Relaxed structures: V2Mo8Ge3Si3

One point defect at a time was put into V2Mo8Ge3Si3: Ge-on-Si antisite (next to 2 Ge and 8 Mo); Mo vacancy (9-fold site); Mo vacancy (13-fold site). The perfect cell has 32 atoms. Its lattice was held, and the atoms relaxed.

V2Mo8Ge3Si3 (C2), relaxed in PBE:
{"group": "C2", "cell": {"a": 10.897, "b": 9.767, "c": 4.871, "beta": 116.48}, "sites": [["Ge", "2a", 0, 0.9995, 0], ["Ge", "4c", 0.1618, 0.3373, 0.9116], ["Mo", "4c", 0.0762, 0.7699, 0.8237], ["Mo", "4c", 0.0817, 0.2265, 0.3333], ["Mo", "4c", 0.2278, 0.9215, 0.4801], ["Mo", "4c", 0.2294, 0.0793, 0.9776], ["Si", "2b", 0, 0, 0.5], ["Si", "4c", 0.1631, 0.6623, 0.4129], ["V", "2a", 0, 0.5037, 0], ["V", "2b", 0, 0.5034, 0.5]]}

A neutral Ge-on-Si antisite (next to 2 Ge and 8 Mo) in V2Mo8Ge3Si3 (C2), 32-atom cell, relaxed in r2SCAN:
32
Lattice="3.2535 -4.8603 4.3436 3.2535 4.8603 4.3436 -4.337 0 8.6632" pbc="T T T"
Mo 1.455 -0.774 2.087
Ge -1.084 0 2.166
Mo 0.388 0.782 4.261
Ge 1.313 -1.577 4.724
Mo 2.036 2.6 5.09
Mo 3.43 -2.631 5.786
Si 4.125 1.573 6.13
Mo -0.741 -0.767 6.415
Si -3.253 0 6.497
V 2.169 0.03 6.509
Si 0.214 1.573 6.889
Mo 0.908 -2.631 7.233
Mo 2.303 2.6 7.929
Ge 3.025 -1.577 8.295
Ge -4.323 -0.002 8.643
Mo -1.8 0.775 8.573
V 1.082 0.032 8.674
Mo 3.95 0.782 8.758
Ge -0.859 -1.577 9.056
Mo -0.126 2.624 9.433
Mo 1.249 -2.659 10.122
Si 1.949 1.571 10.469
V 0.001 0.029 10.841
Mo 2.884 -0.774 10.932
Si -1.947 1.571 11.213
Mo -1.248 -2.659 11.56
Mo 0.127 2.624 12.248
Ge 0.86 -1.577 12.625
V -1.08 0.032 13.008
Ge 4.324 -0.002 13.039
Mo 1.802 0.775 13.109
Mo 0.742 -0.767 15.267

A neutral Ge-on-Si antisite (next to 2 Ge and 8 Mo) in V2Mo8Ge3Si3 (C2), 32-atom cell, relaxed in PBE:
32
Lattice="3.268 -4.8835 4.3665 3.268 4.8835 4.3665 -4.3607 0 8.7122" pbc="T T T"
Mo 1.464 -0.773 2.098
Ge -1.09 -0.001 2.178
Mo 0.389 0.781 4.285
Ge 1.314 -1.589 4.747
Mo 2.049 2.611 5.12
Mo 3.443 -2.643 5.816
Si 4.146 1.585 6.165
Mo -0.745 -0.767 6.452
Si -3.271 -0.001 6.534
V 2.178 0.031 6.545
Si 0.209 1.585 6.925
Mo 0.912 -2.643 7.273
Mo 2.306 2.611 7.97
Ge 3.041 -1.589 8.342
Mo -1.81 0.774 8.62
Ge -4.346 -0.002 8.691
V 1.084 0.034 8.721
Mo 3.967 0.781 8.804
Ge -0.869 -1.589 9.105
Mo -0.124 2.635 9.489
Mo 1.251 -2.67 10.177
Si 1.96 1.583 10.528
V -0.002 0.032 10.901
Mo 2.892 -0.773 10.991
Si -1.965 1.583 11.273
Mo -1.256 -2.67 11.624
Mo 0.12 2.635 12.312
Ge 0.864 -1.589 12.697
V -1.089 0.034 13.08
Ge 4.341 -0.002 13.11
Mo 1.805 0.774 13.182
Mo 0.74 -0.767 15.349

A neutral Mo vacancy (9-fold site) in V2Mo8Ge3Si3 (C2), 32-atom cell, relaxed in r2SCAN:
31
Lattice="3.2535 -4.8603 4.3436 3.2535 4.8603 4.3436 -4.337 0 8.6632" pbc="T T T"
Mo 1.426 -0.685 2.079
Mo 0.376 0.782 4.277
V 3.256 0.07 4.359
Ge 1.392 -1.584 4.675
Mo 2.073 2.631 5.11
Mo 3.393 -2.718 5.861
Si 4.19 1.61 6.164
Mo -0.73 -0.79 6.425
V 2.181 0.038 6.521
Si 2.195 4.835 6.507
Si 0.223 1.589 6.9
Mo 0.903 -2.663 7.222
Mo 2.335 2.615 7.931
Ge 3.033 -1.58 8.295
Mo -1.797 0.771 8.547
V 1.065 0.016 8.669
Ge 1.102 4.837 8.671
Mo 3.981 0.762 8.803
Ge -0.881 -1.632 9.141
Mo -0.149 2.643 9.426
Mo 1.274 -2.686 10.07
Si 1.926 1.565 10.466
Si -0.012 -4.806 10.831
V -0.029 0.03 10.824
Mo 2.906 -0.753 10.946
Si -1.938 1.619 11.217
Mo 0.139 2.628 12.271
Ge 0.668 -1.685 12.544
Ge -1.094 -4.763 12.956
Mo 1.796 0.699 13.089
Mo 0.759 -0.734 15.247

A neutral Mo vacancy (9-fold site) in V2Mo8Ge3Si3 (C2), 32-atom cell, relaxed in PBE:
31
Lattice="3.268 -4.8835 4.3665 3.268 4.8835 4.3665 -4.3607 0 8.7122" pbc="T T T"
Mo 1.427 -0.687 2.087
Mo 0.379 0.776 4.299
V 3.278 0.078 4.387
Ge 1.4 -1.597 4.69
Mo 2.094 2.642 5.143
Mo 3.409 -2.726 5.894
Si 4.224 1.626 6.206
Mo -0.73 -0.788 6.463
Si 2.201 4.859 6.542
V 2.193 0.04 6.558
Si 0.218 1.601 6.935
Mo 0.906 -2.67 7.261
Mo 2.334 2.625 7.972
Ge 3.052 -1.596 8.346
Mo -1.805 0.765 8.595
V 1.066 0.016 8.715
Ge 1.105 4.861 8.718
Mo 3.993 0.762 8.854
Ge -0.897 -1.649 9.202
Mo -0.148 2.654 9.481
Mo 1.277 -2.698 10.125
Si 1.936 1.579 10.524
Si -0.017 -4.829 10.888
V -0.029 0.035 10.884
Mo 2.912 -0.753 11.004
Si -1.954 1.626 11.279
Mo 0.128 2.642 12.329
Ge 0.663 -1.704 12.61
Ge -1.107 -4.778 13.023
Mo 1.799 0.696 13.16
Mo 0.752 -0.737 15.327

A neutral Mo vacancy (13-fold site) in V2Mo8Ge3Si3 (C2), 32-atom cell, relaxed in r2SCAN:
31
Lattice="3.2535 -4.8603 4.3436 3.2535 4.8603 4.3436 -4.337 0 8.6632" pbc="T T T"
Mo 1.411 -0.768 2.018
Si -1.044 -0.007 2.181
Ge -2.055 0.033 4.343
Ge 3.231 4.824 4.323
Ge 1.211 -1.357 4.686
Mo 2.096 2.589 5.132
Mo 3.329 -2.67 5.739
Si 4.163 1.571 6.163
Mo -0.798 -0.755 6.47
V 2.184 0.039 6.537
Si 0.237 1.546 6.872
Mo 0.956 -2.667 7.225
Mo 2.317 2.635 7.95
Ge 3.07 -1.672 8.309
Mo -1.807 0.789 8.563
V 1.095 0.009 8.684
Mo 3.962 0.785 8.793
Ge -0.867 -1.58 9.06
Mo -0.141 2.625 9.42
Mo 1.229 -2.669 10.132
Si 1.969 1.563 10.469
V -0.012 0.046 10.835
Mo 2.93 -0.798 10.922
Si -2.018 1.565 11.222
Mo -1.232 -2.666 11.58
Mo 0.146 2.597 12.226
Ge 0.842 -1.561 12.632
V -1.087 0.084 13
Mo 1.835 0.755 13.099
Si 3.235 -0.014 15.162
Mo 0.711 -0.782 15.275

A neutral Mo vacancy (13-fold site) in V2Mo8Ge3Si3 (C2), 32-atom cell, relaxed in PBE:
31
Lattice="3.268 -4.8835 4.3665 3.268 4.8835 4.3665 -4.3607 0 8.7122" pbc="T T T"
Mo 1.419 -0.77 2.032
Si -1.05 -0.002 2.192
Ge 3.247 4.851 4.344
Ge -2.058 0.037 4.369
Ge 1.206 -1.361 4.707
Mo 2.108 2.606 5.161
Mo 3.343 -2.677 5.769
Si 4.181 1.581 6.198
Mo -0.8 -0.76 6.506
V 2.195 0.034 6.576
Si 0.232 1.557 6.905
Mo 0.957 -2.674 7.264
Mo 2.317 2.645 7.985
Ge 3.09 -1.7 8.359
Mo -1.815 0.788 8.612
V 1.099 0.008 8.732
Mo 3.976 0.78 8.838
Ge -0.88 -1.594 9.107
Mo -0.137 2.635 9.476
Mo 1.229 -2.68 10.191
Si 1.979 1.574 10.527
V -0.016 0.048 10.895
Mo 2.94 -0.791 10.981
Si -2.037 1.576 11.288
Mo -1.242 -2.673 11.643
Mo 0.133 2.608 12.289
Ge 0.85 -1.575 12.704
V -1.093 0.082 13.074
Mo 1.84 0.752 13.172
Si 3.248 -0.014 15.244
Mo 0.708 -0.781 15.356
